CdZrNi2 (P4/mmm)

This crystal was built from MgZrNi2 (P4/mmm) by replacing Mg by Cd.

How was it computed?
Structure relaxed by r2SCAN in our DFT code. Relaxed separately: the hybrid HSE06 (our DFT code).

Computing times, on virtual CPUs of a shared AMD EPYC server
Method | k-points | One run
r2SCAN (our DFT code) | 12×12×6 | 39 s on 1 CPU
TPSS (VASP) | 12×12×6 | not given
HSE06 (our DFT code) | 10×10×5 | 29 s on 4 CPUs
PBEsol+DMFT (w2dynamics) | 18×18×10 | not given
One run is the wall time to compute the 4-atom cell from scratch, at fixed geometry with those k-points, plus any analysis of its bands, orbitals and charges, which differs between methods. DMFT's k-points and times are for primitive cells, which can have fewer atoms, and one run covers its bands and all the iterations of its loop.

The properties listed below are for a state with no moment on Ni. The plasma energy is the unscreened one, from the bands' slopes on the Fermi surface, which was sampled on a fine grid of its own, and not on the k-mesh. It is not the plasmon's energy, which is shifted by transitions between bands. Among metals that have been measured, Drude fits to optical data mostly come within 10% of such values for simple and noble metals. They are up to about 40% lower for transition metals and their compounds, and lower still for strongly correlated ones. The mean over directions is a root mean square. The resistivity is only the part that phonons cause in a perfect, ordered crystal, by the Boltzmann equation with harmonic phonons and no thermal expansion. In tests, half of 74 compounds measured 1.1 to 2 times r2SCAN's value, or 1.2 to 2.1 times PBEsol's, in part from their defects. A quarter measured more, carbides often several times as much, and a few about a third less than was computed. The mean over directions is the inverse of the mean conductivity, and is near a polycrystal's value. HSE06 tends to make a metal's bands too wide and its moments too large, so a GGA is often nearer to measurement.

Where are the atoms?
The crystal is tetragonal (P4/mmm). Its primitive cell in fractional coordinates:
a, b, c = 3.184, 3.184, 6.192 Å; α, β, γ = 90°, 90°, 90°
Cd 0 0 0
Ni 0.5 0.5 0.2644
Ni 0.5 0.5 0.7356
Zr 0 0 0.5

What is known of its stability?
At 0 K, r2SCAN finds no imaginary vibration in a supercell of 128 atoms, though the machine-learned potential SevenNet-l3i5 finds it unstable, with imaginary vibration in a supercell of 16 atoms (down to 46i cm⁻¹).

What does the calculation predict?
Method | Formation energy (eV/atom) | Volume per atom (Å³) | Resistivity from phonons at 300 K (mean over directions), in μΩ cm | Drude plasma energy (mean over directions), in eV
r2SCAN | −0.208 | 15.70 | 29.0 | 4.92
HSE06 | −0.231 | 15.86 | n/a | n/a

It has no band gap in r2SCAN, and the states at the Fermi level are mainly Ni d and Zr d. It has none in HSE06 either. Dynamical mean-field theory (PBEsol+DMFT in w2dynamics; U = 8.5 eV and J = 0.93 eV on Ni d) describes the paramagnet at 600 K. Such results depend on U and J. The paramagnet is a Fermi liquid. It has a mass enhancement of 1.2 and no large unscreened d moment.